Computed properties of NaLi2CuHfSe4 (P-42m)

This crystal was built from NaCu3TiSe4 (P-43m) by replacing 66.7% of the Cu by Li in an ordered pattern, then replacing Ti by Hf.

How was it computed?
The geometry is from PBE (GPAW, 550 eV cutoff) under symmetry constraints. Single-point runs followed with the hybrid HSE06 (VASP) and r2SCAN (VASP). Values from the machine-learned potential PET-OMat-S follow a separate relaxation.

Computing times, on virtual CPUs of a shared server
Method | k-points | One run
PBE (GPAW) | 5×6×5 | 2.5 min on 2 CPUs
r2SCAN (VASP) | 5×6×5 | not given
HSE06 (VASP) | 3×3×3 | not given
PET-OMat-S | n/a | under 1 s on 1 CPU
One run is the wall time to compute the 9-atom cell from scratch, at fixed geometry with those k-points, plus any analysis of its bands, orbitals and charges, which differs between methods.

The HSE06 k-mesh misses a band edge, which was reached by a step of 0.15 eV along the PBE bands.

Where are the atoms?
The crystal is tetragonal, P-42m (No. 111), with a = 6.409 Å, c = 5.857 Å. Its sites are Na 1b (1/2, 1/2, 1/2); Hf 1a (0, 0, 0); Li 2e (0, 1/2, 0); Cu 1c (0, 0, 1/2); Se 4n (0.226, 0.226, 0.754). Na has 4 Se at 2.89 Å.

What is known of its stability?
At 0 K, PET-OMat-S finds no imaginary vibration in a supercell of 72 atoms.

What does the calculation predict?
Property | Method and value
Band gap (eV) | PBE gives 2.24, HSE06 gives 3.28, r2SCAN gives 2.48
Formation energy (eV/atom) | PBE gives −1.062, PET-OMat-S gives −1.065
Volume per atom (Å³) | PBE gives 26.73, PET-OMat-S gives 26.53
Bulk modulus (GPa) | PET-OMat-S gives 25
Harmonic-mean electron mass (m_e) | r2SCAN gives 0.875

In PBE the gap is indirect; the valence edge is mainly Cu d and Se p; the conduction edge is mainly Hf d. rVV10 in the program VASP disagrees on the harmonic-mean electron mass, giving 0.524 m_e.